Hf3Zr6N (Cmc21)

The starting structure is a calculated one from the Alexandria database (agm006027521).

How was it computed?
We optimised the atoms and lattice with plane-wave r2SCAN in our DFT code, keeping the symmetry. We then ran the hybrid HSE06 (our DFT code) on the result. For comparison we relaxed it with PBEsol (our DFT code).

Computing times, on virtual CPUs of a shared AMD EPYC server
Method | k-points | One run
r2SCAN (our DFT code) | 4×4×6 | 2.9 min on 2 CPUs
r2SCAN (VASP) | 4×4×6 | not given
PBEsol (our DFT code) | 4×4×6 | 1.7 min on 2 CPUs
r2SCAN-L (VASP) | 4×4×6 | not given
r2SCAN+SOC (our DFT code) | 4×4×6 | 2.2 min on 8 CPUs
HSE06 (our DFT code) | 4×4×6 | 2.1 min on 16 CPUs
HSE03 (VASP) | 4×4×6 | not given
One run is the wall time to compute the 20-atom cell from scratch, at fixed geometry with those k-points, plus any analysis of its bands, orbitals and charges, which differs between methods. HSE03 (VASP) takes its exact exchange from every second k-point along each axis.

HSE06 tends to make a metal's bands too wide and its moments too large, so a GGA is often nearer to measurement. The density of states is a broadened average over interpolated bands, and can be 20% or more from the value at the Fermi level itself.

Where are the atoms?
The crystal is orthorhombic (Cmc21). Its primitive cell in POSCAR format:
Hf3Zr6N
1.0
4.8613 -8.4728 0
4.8613 8.4728 0
0 0 5.1409
N Zr Hf
2 12 6
Direct
0.3344 0.6656 0.7431
0.6656 0.3344 0.2431
0.2237 0.7763 0.5
0.7763 0.2237 0
0.4431 0.5569 0.9976
0.5569 0.4431 0.4976
0.4421 0.8848 0.996
0.5579 0.1152 0.496
0.1152 0.5579 0.996
0.8848 0.4421 0.496
0.2199 0.1108 0.5028
0.7801 0.8892 0.0028
0.8892 0.7801 0.5028
0.1108 0.2199 0.0028
0.1112 0.8888 0.0013
0.8888 0.1112 0.5013
0.5513 0.7771 0.502
0.4487 0.2229 0.002
0.2229 0.4487 0.502
0.7771 0.5513 0.002

What does the calculation predict?
Method | Formation energy (eV/atom) | Volume per atom (Å³) | Bulk modulus (GPa) | Density of states within 0.4 eV of E_F (states/eV per atom)
r2SCAN | −0.421 | 21.17 | n/a | 0.73
HSE06 | n/a | n/a | n/a | 0.53
PBEsol | −0.413 | 20.38 | 114 | 0.83

It has no band gap in r2SCAN, and the states at the Fermi level are mainly Zr d and Hf d. It has none in HSE06 or HSE03 either. The machine-learned potential SevenNet-0 disagrees on the bulk modulus, giving 78 GPa.

What is known of its stability?
At 0 K, PBEsol finds no imaginary vibration at the zone centre.